Relaxed structures: YMg3Si2

Hydrostatic pressure was applied to YMg3Si2. The atoms and the lattice relaxed at each pressure.

YMg3Si2 (P6/mmm), at 0.5 GPa, relaxed in PBEsol (GPAW):
{"group": "P6/mmm", "cell": {"a": 5.694, "c": 4.276}, "sites": [["Mg", "3g", 0, 0.5, 0.5], ["Si", "2c", "1/3", "2/3", 0], ["Y", "1a", 0, 0, 0]]}

YMg3Si2 (P6/mmm), at 1 GPa, relaxed in PBEsol (GPAW):
{"group": "P6/mmm", "cell": {"a": 5.677, "c": 4.27}, "sites": [["Mg", "3g", 0, 0.5, 0.5], ["Si", "2c", "1/3", "2/3", 0], ["Y", "1a", 0, 0, 0]]}

YMg3Si2 (P6/mmm), at 1.5 GPa, relaxed in PBEsol (GPAW):
{"group": "P6/mmm", "cell": {"a": 5.66, "c": 4.264}, "sites": [["Mg", "3g", 0, 0.5, 0.5], ["Si", "2c", "1/3", "2/3", 0], ["Y", "1a", 0, 0, 0]]}
